Relaxed structures from a DFT study of interstitial Al in Si3N4 (P63/m)

They can include metastable forms and reference structures, such as a clean host or a free molecule. Learned potentials proposed many of the starting structures, and made any amorphous part.

A periodic cell (AlN96Si72, atomic moments summing to 0.4 μB), relaxed in r2SCAN:
169
Lattice="0 13.1731 0 11.4083 6.5866 0 -3.8028 6.5866 -11.6244" pbc="T T T"
N -2.443 13.306 -11.006
N -2.429 8.537 -10.903
N 1.013 11 -10.893
N 3.793 10.982 -10.904
Si -2.227 11.621 -10.927
Si 5.38 11.67 -10.904
Si 2.419 12.027 -10.894
N 5.2 13.39 -10.91
N 1.405 15.149 -10.895
Si -0.189 15.829 -10.895
Si 7.396 15.826 -10.899
N -0.006 17.548 -10.885
N 7.591 17.535 -10.897
N -2.789 17.578 -10.894
N 4.822 17.602 -10.904
Si 1.589 18.233 -10.901
Si -1.387 18.594 -10.897
Si 6.238 18.607 -10.906
N 1.412 19.957 -10.905
N 5.134 21.708 -10.918
Si 3.573 22.44 -10.91
N 0.001 8.759 -9.452
N 2.773 8.773 -9.451
Si 0.21 10.467 -9.451
Al -2.605 14.326 -9.52
N 3.844 15.39 -9.454
Si 4.021 17.106 -9.453
N 2.432 17.794 -9.452
Si 1.388 20.906 -9.453
N -1.415 6.376 -9.449
Si -1.595 8.099 -9.449
N -1.427 11.093 -9.445
N 6.211 11.283 -9.446
N 2.463 12.99 -9.44
Si 5.196 14.321 -9.446
Si 2.269 14.73 -9.445
N -0.935 15.277 -9.394
N 6.601 15.323 -9.444
N 6.225 19.568 -9.446
Si 5.955 21.3 -9.449
N 7.462 22.056 -9.443
Si 7.768 23.713 -9.446
Si -0.321 13.433 -8.764
Si -1.393 5.44 -7.992
N -2.426 8.55 -7.99
Si 3.571 9.267 -7.988
N 1.043 10.952 -7.999
N 3.801 10.98 -7.986
Si -2.244 11.554 -7.976
Si 5.386 11.669 -7.986
Si 2.427 12.022 -7.992
N -2.27 13.315 -7.978
N 5.204 13.391 -7.98
N 1.472 15.273 -7.988
Si 7.39 15.82 -7.99
N 7.571 17.543 -7.984
N 0.005 17.599 -7.982
N 4.812 17.602 -7.994
Si 1.607 18.249 -7.994
Si 6.213 18.61 -7.996
N 1.429 19.969 -7.998
N 5.133 21.704 -7.978
N 8.621 24.175 -8
Si -0.171 15.898 -7.949
N 7.62 21.93 -6.559
N -1.416 6.379 -6.537
Si 1.388 7.737 -6.545
Si -1.59 8.101 -6.536
N 0.004 8.766 -6.544
N 2.773 8.774 -6.531
Si 0.223 10.475 -6.539
Si 7.822 10.485 -6.55
N -1.379 11.147 -6.531
N 6.232 11.19 -6.544
N 2.389 12.98 -6.544
Si 5.192 14.33 -6.529
Si 2.236 14.712 -6.53
N 6.597 15.339 -6.532
N -1.015 15.387 -6.519
N 3.824 15.378 -6.521
Si 4.019 17.094 -6.537
N 2.437 17.799 -6.538
N 6.217 19.55 -6.541
Si 9.019 20.908 -6.532
Si 6.013 21.273 -6.546
N 0.007 4.397 -5.079
Si 1.599 5.07 -5.087
Si -1.383 5.428 -5.087
N 1.419 6.791 -5.098
N 5.182 8.553 -5.09
Si 3.597 9.264 -5.087
N 1.019 10.998 -5.089
N 3.804 10.981 -5.091
N 8.625 10.989 -5.092
Si 5.4 11.648 -5.088
Si 2.421 12.021 -5.09
N 5.219 13.372 -5.085
N 1.383 15.146 -5.082
N 8.985 15.139 -5.084
Si 7.404 15.844 -5.083
Si -0.2 15.856 -5.066
N 4.83 17.588 -5.087
N 7.615 17.561 -5.084
Si 9.21 18.227 -5.079
Si 6.235 18.601 -5.086
N 9.046 19.956 -5.085
Si 1.391 7.741 -3.651
N -1.011 2.173 -3.624
N 2.435 4.607 -3.642
N 6.204 6.378 -3.634
Si 6.02 8.102 -3.637
N 0.006 8.778 -3.643
N 2.791 8.764 -3.635
N 7.612 8.774 -3.643
Si 0.216 10.493 -3.631
Si 7.819 10.492 -3.638
N 6.233 11.193 -3.636
N 2.394 12.962 -3.632
N 9.998 12.963 -3.636
Si 5.191 14.323 -3.634
Si 2.216 14.688 -3.629
Si 9.821 14.688 -3.633
N 6.589 15.348 -3.636
N 3.809 15.363 -3.631
Si 4.019 17.081 -3.635
N 10.041 17.785 -3.625
Si 8.997 20.911 -3.633
Si -0.202 2.672 -2.173
N 0.005 4.388 -2.179
Si 1.599 5.06 -2.19
Si 6.226 5.429 -2.18
N 1.425 6.783 -2.219
N 5.183 8.553 -2.184
Si 3.595 9.253 -2.176
N 1.02 10.989 -2.176
N 3.805 10.97 -2.178
N 8.625 10.995 -2.186
Si 5.396 11.646 -2.184
Si 2.422 12.009 -2.179
Si 10.029 12.014 -2.183
N 5.217 13.371 -2.185
N 1.378 15.132 -2.178
N 8.98 15.141 -2.184
Si 7.396 15.846 -2.183
N 4.825 17.581 -2.182
N 7.608 17.563 -2.18
Si 9.201 18.236 -2.176
N 9.016 19.961 -2.182
Si 1.383 7.708 -0.757
Si 4.017 3.9 -0.731
N 2.427 4.572 -0.744
N 6.193 6.381 -0.727
Si 8.987 7.745 -0.735
Si 6.025 8.105 -0.735
N 2.795 8.741 -0.719
N 0.003 8.768 -0.738
N 7.61 8.788 -0.737
N 10.393 8.752 -0.729
Si 0.208 10.485 -0.723
Si 7.818 10.505 -0.731
N 6.227 11.196 -0.729
N 2.4 12.957 -0.727
N 9.992 12.963 -0.736
Si 5.185 14.319 -0.733
Si 2.216 14.682 -0.727
Si 9.812 14.686 -0.73
N 3.807 15.357 -0.726
N 6.572 15.356 -0.739
N 10.032 17.786 -0.721

A periodic cell (AlN96Si72, charge +2, atomic moments summing to 0.5 μB), relaxed in r2SCAN:
169
Lattice="0 13.1731 0 11.4083 6.5866 0 -3.8028 6.5866 -11.6244" pbc="T T T"
N -2.423 8.563 -10.896
N 1.018 11.005 -10.901
N 3.806 10.977 -10.896
Si -2.211 11.648 -10.919
Si 5.397 11.653 -10.899
Si 2.427 12.019 -10.908
N -2.379 13.375 -10.896
N 5.211 13.377 -10.898
N 1.375 15.141 -10.903
Si 7.398 15.844 -10.901
Si -0.202 15.854 -10.918
N -2.782 17.573 -10.893
N -0.002 17.567 -10.892
N 4.818 17.587 -10.899
N 7.608 17.563 -10.893
Si 1.59 18.245 -10.904
Si -1.386 18.605 -10.899
Si 6.224 18.599 -10.903
N 1.41 19.968 -10.9
N 5.181 21.725 -10.898
Si 3.596 22.434 -10.902
Si 0.219 10.49 -9.462
Si -2.405 14.342 -9.471
Si 2.218 14.693 -9.461
Si 4.004 17.089 -9.454
Si 1.385 20.916 -9.453
Si 6.012 21.272 -9.451
N -1.421 6.387 -9.445
Si -1.591 8.11 -9.448
N 0.002 8.784 -9.436
N 2.778 8.772 -9.449
N -1.375 11.197 -9.448
N 6.236 11.196 -9.444
N 2.395 12.968 -9.446
Si 5.18 14.325 -9.45
N 6.585 15.34 -9.449
N -1.005 15.353 -9.447
N 3.801 15.372 -9.44
N 2.418 17.786 -9.447
N 6.22 19.55 -9.443
N 7.615 21.938 -9.419
Si 7.818 23.666 -9.445
Si -1.396 5.447 -7.996
N -2.419 8.586 -7.988
Si 3.588 9.253 -7.999
N 1.013 11.033 -7.988
N 3.814 10.967 -7.993
Si -2.268 11.568 -8.031
Si 5.4 11.659 -7.999
Si 2.468 12.021 -8.003
N -2.256 13.361 -7.959
N 5.204 13.38 -7.994
N 1.356 15.128 -7.987
Si 7.38 15.819 -7.996
Si -0.206 15.907 -8.022
N 7.571 17.548 -7.985
N -0.004 17.59 -7.98
N 4.804 17.595 -7.996
Si 1.603 18.254 -7.995
Si 6.194 18.606 -7.996
N 1.415 19.97 -7.996
N 5.164 21.713 -8.001
N 8.633 24.155 -7.988
Al -0.309 13.186 -7.137
N -1.295 11.322 -6.561
N -0.983 15.223 -6.558
N -1.429 6.376 -6.537
Si 1.389 7.727 -6.538
Si -1.604 8.092 -6.537
N -0.007 8.761 -6.543
N 2.77 8.775 -6.542
Si 0.267 10.436 -6.528
Si 7.796 10.536 -6.54
N 6.223 11.226 -6.54
N 2.409 12.977 -6.541
Si 5.193 14.322 -6.538
Si 2.251 14.718 -6.532
N 6.595 15.337 -6.537
N 3.823 15.381 -6.545
Si 4.013 17.099 -6.538
N 2.422 17.783 -6.543
N 6.225 19.561 -6.547
Si 8.864 20.951 -6.503
Si 5.968 21.277 -6.54
N 7.553 21.988 -6.549
N -0.01 4.378 -5.108
Si 1.59 5.061 -5.088
Si -1.389 5.427 -5.083
N 1.405 6.785 -5.088
N 5.162 8.546 -5.084
Si 3.584 9.261 -5.084
N 1.027 11.002 -5.089
N 3.807 10.975 -5.091
N 8.627 10.979 -5.092
Si 5.393 11.662 -5.08
Si 2.443 12.02 -5.075
N 5.206 13.383 -5.084
N 1.381 15.132 -5.091
N 8.992 15.163 -5.09
Si -0.194 15.843 -5.065
Si 7.397 15.841 -5.083
N 4.824 17.594 -5.091
N 7.615 17.562 -5.11
Si 9.186 18.243 -5.062
Si 6.226 18.605 -5.089
N 9.016 19.975 -5.09
N -1.014 2.166 -3.635
N 2.424 4.612 -3.64
N 6.21 6.378 -3.641
Si 1.381 7.74 -3.633
Si 6.01 8.101 -3.633
N 0.002 8.784 -3.64
N 2.779 8.764 -3.635
N 7.604 8.779 -3.646
Si 0.219 10.497 -3.624
Si 7.81 10.498 -3.631
N 6.231 11.205 -3.636
N 2.394 12.968 -3.631
N 9.996 12.965 -3.637
Si 5.187 14.332 -3.63
Si 2.22 14.691 -3.623
Si 9.82 14.691 -3.632
N 6.592 15.35 -3.635
N 3.806 15.373 -3.641
Si 4.013 17.089 -3.635
N 10.043 17.8 -3.638
Si 8.985 20.921 -3.61
Si -0.206 2.674 -2.174
N -0.001 4.39 -2.187
Si 1.59 5.065 -2.186
Si 6.229 5.43 -2.184
N 1.41 6.79 -2.183
N 5.177 8.552 -2.185
Si 3.594 9.261 -2.185
N 1.022 10.998 -2.177
N 3.804 10.977 -2.182
N 8.622 10.993 -2.184
Si 5.394 11.658 -2.18
Si 2.425 12.018 -2.175
Si 10.023 12.014 -2.181
N 5.214 13.382 -2.181
N 1.377 15.143 -2.18
N 8.987 15.142 -2.183
Si 7.401 15.846 -2.18
N 4.823 17.589 -2.186
N 7.611 17.563 -2.189
Si 9.2 18.238 -2.173
N 9.018 19.962 -2.176
Si 4.017 3.911 -0.736
N 2.431 4.615 -0.736
N 6.201 6.38 -0.733
Si 1.384 7.742 -0.735
Si 8.987 7.742 -0.723
Si 6.017 8.104 -0.735
N 0.002 8.778 -0.72
N 2.786 8.761 -0.732
N 7.607 8.782 -0.729
N 10.392 8.76 -0.726
Si 0.213 10.495 -0.725
Si 7.812 10.5 -0.729
N 6.228 11.204 -0.728
N 2.39 12.968 -0.724
N 10.002 12.963 -0.728
Si 5.189 14.332 -0.729
Si 2.214 14.693 -0.726
Si 9.819 14.687 -0.729
N 6.592 15.35 -0.728
N 3.805 15.37 -0.726
N 10.038 17.788 -0.725

A periodic cell (AlN96Si72, charge -5), relaxed in r2SCAN:
169
Lattice="0 13.1731 0 11.4083 6.5866 0 -3.8028 6.5866 -11.6244" pbc="T T T"
N 7.533 17.555 -10.984
N -2.48 8.478 -10.931
N 3.828 10.933 -10.916
N 1.045 10.997 -10.903
Si -2.252 11.582 -10.916
Si 5.402 11.641 -10.878
Si 2.452 11.992 -10.887
N -2.41 13.343 -10.893
N 5.247 13.371 -10.913
N 1.374 15.124 -10.885
Si -0.218 15.822 -10.873
Si 7.382 15.839 -10.906
N -0.007 17.542 -10.9
N -2.768 17.576 -10.909
N 4.783 17.602 -10.897
Si 1.575 18.234 -10.896
Si -1.376 18.608 -10.885
Si 6.193 18.615 -10.892
N 1.37 19.943 -10.91
N 5.212 21.742 -10.92
Si 3.609 22.386 -10.901
N -1.542 10.849 -9.633
N 0.015 8.791 -9.457
N 2.66 12.991 -9.522
N 6.576 15.341 -9.465
N 2.406 17.788 -9.45
N 6.139 19.567 -9.454
N 2.873 21.766 -9.514
N 7.582 21.971 -9.482
N -1.405 6.392 -9.447
Si -1.575 8.174 -9.45
N 6.285 11.249 -9.447
Si -2.473 14.292 -9.414
Si 5.181 14.323 -9.449
Si 2.256 14.65 -9.446
N -1.057 15.353 -9.442
N 3.82 15.394 -9.449
Si 3.998 17.105 -9.431
Si 1.372 20.929 -9.446
Si 5.968 21.306 -9.405
Si 7.831 23.664 -9.448
Si 0.216 10.633 -9.289
Si -1.374 5.445 -7.989
N -2.471 8.502 -7.993
Si 3.31 9.427 -7.985
N 1.692 10.282 -7.986
N 3.906 11.055 -7.983
Al -2.122 11.57 -7.989
Si 5.445 11.683 -7.984
Si 2.337 11.967 -7.988
Si 0.16 12.564 -7.992
N 5.289 13.411 -7.989
N 1.437 15.176 -7.989
Si -0.208 15.791 -7.99
Si 7.376 15.855 -7.991
N -0.009 17.536 -7.992
N 7.508 17.526 -7.99
N 4.768 17.637 -7.988
Si 1.57 18.242 -7.992
Si 6.235 18.61 -7.988
N 1.394 19.954 -7.988
N 8.736 19.993 -7.99
N 5.134 21.787 -7.986
N 8.635 24.168 -7.988
Si 0.221 10.63 -6.696
Si 8.937 20.878 -6.565
Si 5.968 21.304 -6.567
N -1.407 6.394 -6.533
Si 1.372 7.756 -6.529
Si -1.575 8.177 -6.535
N 2.873 8.594 -6.454
N 0.014 8.791 -6.527
Si 7.832 10.49 -6.53
N 6.286 11.249 -6.521
N 2.661 12.991 -6.455
Si 5.179 14.322 -6.529
Si 2.254 14.65 -6.53
N 6.575 15.339 -6.52
N -1.058 15.354 -6.537
N 3.819 15.393 -6.527
Si 3.997 17.104 -6.544
N 2.404 17.788 -6.535
N 6.139 19.566 -6.521
N 7.583 21.97 -6.491
N -1.539 10.848 -6.348
N -0.009 4.372 -5.087
Si 1.574 5.063 -5.09
Si -1.376 5.439 -5.095
N 1.369 6.773 -5.067
Si 3.612 9.212 -5.067
N 1.05 10.997 -5.081
N 8.639 10.991 -5.067
Si 5.403 11.64 -5.088
Si 2.454 11.992 -5.09
N 5.248 13.369 -5.064
N 1.37 15.12 -5.091
N 8.928 15.066 -5.056
Si -0.219 15.825 -5.105
Si 7.381 15.839 -5.08
N 4.782 17.597 -5.077
Si 9.158 18.166 -5.063
Si 6.19 18.611 -5.084
N 9.001 19.929 -5.088
N 5.216 8.57 -5.049
N 3.831 10.933 -5.047
N 7.534 17.554 -4.998
Si 0.206 10.509 -3.68
N 2.412 4.599 -3.644
N 6.178 6.375 -3.616
Si 1.366 7.738 -3.632
Si 6.031 8.098 -3.62
N 2.797 8.718 -3.602
N -0.01 8.781 -3.63
N 7.625 8.768 -3.604
Si 7.825 10.484 -3.627
N 6.244 11.195 -3.621
N 2.419 12.945 -3.612
N 10.005 12.953 -3.622
Si 5.182 14.314 -3.625
Si 2.207 14.658 -3.641
Si 9.81 14.682 -3.636
N -1.016 15.324 -3.642
N 6.572 15.338 -3.614
N 3.794 15.352 -3.633
Si 3.998 17.072 -3.627
N 10.02 17.782 -3.584
Si 8.994 20.879 -3.648
Si -0.213 2.658 -2.192
N -0.007 4.375 -2.208
Si 1.585 5.058 -2.196
Si 6.212 5.41 -2.175
N 1.393 6.781 -2.179
N 5.191 8.549 -2.162
Si 3.598 9.233 -2.164
N 1.016 10.981 -2.187
N 3.803 10.951 -2.167
N 8.62 10.987 -2.166
Si 5.389 11.639 -2.179
Si 2.418 11.992 -2.178
Si 10.026 12.006 -2.176
N 5.202 13.362 -2.174
N 1.365 15.113 -2.19
N 8.982 15.135 -2.178
Si 7.393 15.833 -2.175
N 7.601 17.549 -2.155
N 4.805 17.57 -2.177
Si 9.196 18.225 -2.155
N 9.01 19.952 -2.177
N 2.409 4.605 -0.772
N 10.375 8.757 -0.75
Si 4.005 3.919 -0.679
N 6.213 6.363 -0.74
Si 1.385 7.709 -0.708
Si 8.987 7.729 -0.729
Si 6.014 8.075 -0.708
N 2.795 8.728 -0.713
N 0.018 8.77 -0.742
N 7.602 8.769 -0.716
Si 0.219 10.488 -0.731
Si 7.805 10.486 -0.715
N 6.22 11.189 -0.727
N 2.406 12.946 -0.733
N 9.983 12.966 -0.737
Si 5.169 14.321 -0.718
Si 2.202 14.671 -0.728
Si 9.831 14.692 -0.727
N 6.594 15.307 -0.739
N 3.789 15.362 -0.738
N 10.045 17.781 -0.712

A periodic cell (AlN96Si72, charge -4, atomic moments summing to 0.5 μB), relaxed in r2SCAN:
169
Lattice="0 13.1731 0 11.4083 6.5866 0 -3.8028 6.5866 -11.6244" pbc="T T T"
N 7.536 17.554 -10.986
N -2.469 8.485 -10.933
N 3.834 10.94 -10.904
N 1.039 11.01 -10.906
Si -2.253 11.584 -10.932
Si 5.414 11.64 -10.88
Si 2.454 11.992 -10.891
N -2.392 13.342 -10.902
N 5.243 13.369 -10.912
N 1.382 15.122 -10.89
Si -0.206 15.828 -10.885
Si 7.388 15.837 -10.911
N 0.002 17.547 -10.904
N -2.752 17.565 -10.911
N 4.788 17.603 -10.897
Si 1.582 18.241 -10.901
Si -1.369 18.61 -10.891
Si 6.197 18.614 -10.894
N 1.381 19.953 -10.907
N 5.217 21.741 -10.914
Si 3.615 22.393 -10.898
N -1.549 10.858 -9.637
N -1.4 6.399 -9.452
Si -1.571 8.176 -9.453
N 6.31 11.243 -9.454
N 2.642 12.99 -9.503
Si 5.187 14.322 -9.453
N 6.583 15.332 -9.47
N 3.824 15.389 -9.451
N 2.408 17.79 -9.454
N 2.86 21.804 -9.5
N 7.605 21.948 -9.462
Si 7.855 23.65 -9.45
N 0.021 8.806 -9.446
Si -2.437 14.284 -9.427
Si 2.256 14.666 -9.448
N -1.031 15.348 -9.446
Si 3.996 17.103 -9.438
N 6.159 19.564 -9.449
Si 1.374 20.935 -9.448
Si 5.98 21.302 -9.406
Si 0.198 10.637 -9.319
Si -1.369 5.455 -7.992
N -2.464 8.515 -7.996
Si 3.342 9.44 -7.99
N 1.682 10.403 -7.996
N 3.958 11.055 -7.986
Al -2.178 11.488 -7.993
Si 5.498 11.686 -7.987
Si 2.47 11.999 -7.992
Si 0.186 12.538 -7.993
N -2.494 13.371 -7.994
N 5.296 13.409 -7.99
N 1.437 15.186 -7.992
Si -0.198 15.822 -7.994
Si 7.367 15.837 -7.993
N 7.477 17.51 -7.993
N -0.002 17.554 -7.996
N 4.756 17.634 -7.991
Si 1.581 18.251 -7.996
Si 6.21 18.6 -7.991
N 1.401 19.963 -7.992
N 5.138 21.787 -7.989
N 8.653 24.16 -7.991
Si 0.198 10.638 -6.669
Si 8.973 20.87 -6.561
Si 5.98 21.301 -6.572
N -1.401 6.401 -6.535
Si 1.374 7.764 -6.536
Si -1.571 8.179 -6.537
N 2.858 8.635 -6.477
N 0.021 8.808 -6.545
Si 7.855 10.476 -6.532
N 6.311 11.243 -6.517
N 2.644 12.99 -6.481
Si 5.186 14.322 -6.528
Si 2.254 14.666 -6.536
N -1.032 15.349 -6.542
N 6.582 15.331 -6.517
N 3.822 15.388 -6.531
Si 3.996 17.102 -6.543
N 2.408 17.79 -6.539
N 6.159 19.563 -6.532
N 7.605 21.948 -6.518
N -1.548 10.857 -6.35
N 0 4.377 -5.091
Si 1.582 5.07 -5.095
Si -1.369 5.441 -5.095
N 1.38 6.783 -5.077
N 5.219 8.568 -5.062
Si 3.617 9.22 -5.078
N 3.837 10.94 -5.064
N 1.043 11.009 -5.085
N 8.655 10.98 -5.07
Si 5.416 11.64 -5.09
Si 2.457 11.992 -5.095
N 5.244 13.367 -5.068
N 1.379 15.119 -5.094
N 8.94 15.074 -5.059
Si -0.207 15.831 -5.103
Si 7.387 15.837 -5.077
N 4.787 17.599 -5.083
Si 9.156 18.169 -5.054
Si 6.195 18.611 -5.087
N 9.017 19.928 -5.087
N 7.536 17.553 -5
N 2.42 4.605 -3.65
Si 0.209 10.511 -3.676
N 6.184 6.377 -3.622
Si 1.374 7.743 -3.638
Si 6.035 8.099 -3.627
N 2.804 8.726 -3.614
N -0.003 8.784 -3.635
N 7.63 8.768 -3.615
Si 7.834 10.484 -3.629
N 6.252 11.196 -3.624
N 2.426 12.948 -3.624
N 10.01 12.956 -3.624
Si 5.187 14.315 -3.626
Si 2.216 14.663 -3.642
Si 9.816 14.684 -3.635
N -1.008 15.326 -3.645
N 6.58 15.336 -3.614
N 3.802 15.356 -3.635
Si 4.005 17.076 -3.631
N 10.023 17.78 -3.584
Si 9.002 20.882 -3.648
Si -0.207 2.66 -2.193
N -0.001 4.377 -2.21
Si 1.589 5.061 -2.204
Si 6.22 5.413 -2.178
N 1.401 6.785 -2.187
N 5.197 8.55 -2.169
Si 3.605 9.237 -2.172
N 1.023 10.984 -2.191
N 3.811 10.955 -2.176
N 8.627 10.988 -2.169
Si 5.397 11.643 -2.182
Si 2.426 11.996 -2.184
Si 10.032 12.008 -2.178
N 5.208 13.365 -2.174
N 1.372 15.116 -2.194
N 8.989 15.136 -2.176
Si 7.4 15.834 -2.174
N 4.812 17.575 -2.18
N 7.606 17.551 -2.153
Si 9.202 18.226 -2.154
N 9.015 19.953 -2.179
N 2.412 4.604 -0.779
N 10.382 8.754 -0.752
Si 4.008 3.922 -0.69
N 6.221 6.365 -0.737
Si 1.394 7.713 -0.717
Si 8.993 7.728 -0.731
Si 6.022 8.079 -0.716
N 2.802 8.733 -0.721
N 0.023 8.771 -0.739
N 7.609 8.772 -0.719
Si 0.229 10.488 -0.734
Si 7.811 10.489 -0.719
N 6.227 11.194 -0.729
N 2.411 12.949 -0.737
N 9.989 12.967 -0.735
Si 5.177 14.326 -0.72
Si 2.209 14.674 -0.732
Si 9.836 14.692 -0.726
N 6.601 15.314 -0.734
N 3.797 15.366 -0.737
N 10.053 17.781 -0.712

A periodic cell (AlN48Si36, charge +1), relaxed in r2SCAN:
85
Lattice="3.8028 -6.5866 5.8122 -7.6055 0 5.8122 -3.8028 -6.5866 -5.8122" pbc="T T T"
N -2.777 -8.768 -2.183
N -6.2 -6.386 -2.182
N -2.429 -4.61 -2.182
N -1.018 -11.009 -0.745
Si -3.59 -9.261 -0.73
N -5.172 -8.562 -0.728
N -9.023 -6.789 -0.745
N -1.41 -6.788 -0.727
Si -6.224 -5.437 -0.73
Si -1.595 -5.068 -0.73
N -4.827 -4.415 -0.728
N -1.365 -1.968 -0.745
Si -0.212 -10.508 0.72
N -7.609 -8.778 0.723
N -2.778 -8.763 0.72
N -0.005 -8.79 0.722
Si -6.011 -8.11 0.721
Si -8.992 -7.739 0.719
Si -1.382 -7.741 0.721
N -6.198 -6.39 0.719
N -2.433 -4.615 0.719
Si -4.016 -3.916 0.721
N -3.794 -2.199 0.72
Si -2.203 -1.519 0.72
Si -2.408 -12.029 2.174
Si -5.347 -11.612 2.168
N -3.77 -10.965 2.173
N -1.009 -11.016 2.171
Si -3.582 -9.247 2.174
N -5.176 -8.565 2.174
N -9.035 -6.796 2.17
N -1.404 -6.79 2.174
Si -6.214 -5.451 2.174
Si 1.313 -5.414 2.166
Si -9.213 -5.077 2.175
Si -1.613 -5.069 2.175
N -7.61 -4.43 2.173
N -4.828 -4.411 2.174
N -0.031 -4.37 2.174
Si -7.377 -2.742 2.167
Si 0.21 -2.658 2.174
N -1.367 -1.954 2.171
N -6.216 -11.148 3.617
Si -0.221 -10.519 3.63
Si -7.83 -10.432 3.638
N -0.035 -8.799 3.63
N -7.602 -8.745 3.63
N -2.795 -8.748 3.633
Si 1.542 -8.157 3.637
Si -5.998 -8.1 3.629
Si -8.998 -7.725 3.63
Si -1.397 -7.734 3.63
N -6.178 -6.382 3.633
N 1.361 -6.398 3.616
N -2.437 -4.635 3.634
Si -4.015 -3.93 3.63
N -6.544 -2.223 3.617
N -3.773 -2.219 3.631
Si -2.192 -1.521 3.63
Si -5.121 -1.176 3.636
Si -5.385 -11.64 5.082
N -3.797 -10.973 5.083
Si -3.59 -9.255 5.084
N -5.176 -8.557 5.09
N -1.409 -6.794 5.089
Si -6.219 -5.439 5.083
Si 1.364 -5.432 5.082
Si -1.599 -5.071 5.084
N -7.603 -4.402 5.084
N -4.821 -4.415 5.091
N -0.007 -4.391 5.082
Si -7.385 -2.694 5.081
N -6.231 -11.205 6.527
N -2.783 -8.755 6.548
Si -6.022 -8.122 6.535
Si -1.364 -7.744 6.535
N -6.19 -6.388 6.548
N 1.411 -6.384 6.526
N -2.435 -4.624 6.549
Si -4.02 -3.901 6.535
N -6.586 -2.178 6.527
N -5.186 -8.605 8.001
N -1.353 -6.78 7.999
N -4.856 -4.384 8.002
Al -3.818 -6.582 8.749

A periodic cell (AlN48Si36, charge +2, atomic moments summing to 0.6 μB), relaxed in r2SCAN:
85
Lattice="3.8028 -6.5866 5.8122 -7.6055 0 5.8122 -3.8028 -6.5866 -5.8122" pbc="T T T"
N -2.8 -8.737 -2.182
N -6.189 -6.362 -2.181
N -2.444 -4.615 -2.183
N -1.017 -10.992 -0.724
Si -3.592 -9.232 -0.729
N -5.192 -8.565 -0.733
N -9.036 -6.776 -0.718
N -1.379 -6.77 -0.732
Si -6.222 -5.426 -0.729
Si -1.634 -5.054 -0.728
N -4.84 -4.382 -0.73
N -1.382 -1.939 -0.723
Si -0.213 -10.489 0.728
N -7.62 -8.779 0.709
N 0.003 -8.771 0.713
N -2.789 -8.732 0.724
Si -6.023 -8.103 0.713
Si -8.999 -7.729 0.729
Si -1.378 -7.73 0.719
N -6.189 -6.376 0.73
N -2.452 -4.614 0.732
Si -4.023 -3.887 0.711
N -3.81 -2.176 0.727
Si -2.22 -1.498 0.729
Si -2.421 -12.001 2.179
Si -5.393 -11.633 2.192
N -3.803 -10.961 2.185
N -1.03 -10.972 2.175
Si -3.592 -9.254 2.166
N -5.188 -8.556 2.176
N -8.997 -6.779 2.18
N -1.405 -6.786 2.18
Si -6.221 -5.408 2.159
Si 1.364 -5.416 2.2
Si -9.205 -5.057 2.181
Si -1.601 -5.068 2.168
N -7.604 -4.391 2.204
N -4.826 -4.381 2.179
N -0.022 -4.378 2.191
Si -7.393 -2.668 2.19
Si 0.196 -2.66 2.182
N -1.392 -1.97 2.178
N -6.227 -11.16 3.639
Si -7.831 -10.504 3.636
Si -0.219 -10.495 3.626
N -7.638 -8.779 3.629
N 0.011 -8.781 3.631
N -2.795 -8.722 3.636
Si -6.06 -8.169 3.61
Si 1.595 -8.091 3.635
Si -9.013 -7.724 3.629
Si -1.341 -7.74 3.623
N 1.391 -6.371 3.638
Si -4.035 -3.811 3.601
N -6.574 -2.182 3.642
N -3.809 -2.142 3.642
Si -2.201 -1.487 3.629
Si -5.205 -1.116 3.639
N -6.058 -6.378 3.662
N -2.497 -4.677 3.651
Al -4.001 -6.418 4.411
Si -5.409 -11.644 5.094
N -3.81 -10.982 5.093
Si -3.565 -9.295 5.098
N -5.135 -8.476 5.075
N -1.425 -6.77 5.083
Si -6.346 -5.397 5.123
Si 1.39 -5.423 5.092
Si -1.546 -5.025 5.108
N -4.782 -4.523 5.064
N 0.018 -4.364 5.081
N -7.654 -4.348 5.086
Si -7.413 -2.628 5.091
N -6.225 -11.17 6.544
N -2.784 -8.755 6.542
N -6.21 -6.363 6.541
N 1.394 -6.365 6.543
N -2.427 -4.605 6.539
N -6.587 -2.18 6.543
Si -6.024 -8.097 6.557
Si -1.382 -7.727 6.552
Si -4.005 -3.9 6.561
N -5.169 -8.538 7.993
N -1.429 -6.77 7.996
N -4.83 -4.41 7.988
